Relaxed structures: Al2HfVN4

In Al2HfVN4, every Al atom was replaced by Si, Ti or Ru. Each began in the structure of Al2HfVN4, and the atoms and the lattice relaxed within its symmetry.

Ru2HfVN4 (R3m), held on the lattice of Al2HfVN4, relaxed in PBEsol (Quantum ESPRESSO):
{"group": "R3m", "cell": {"a": 2.967, "c": 29.035}, "sites": [["Hf", "3a", 0, 0, 0.9986], ["N", "3a", 0, 0, 0.1313], ["N", "3a", 0, 0, 0.3792], ["N", "3a", 0, 0, 0.6211], ["N", "3a", 0, 0, 0.8804], ["Ru", "3a", 0, 0, 0.5009], ["Ru", "3a", 0, 0, 0.7429], ["V", "3a", 0, 0, 0.2456]]}
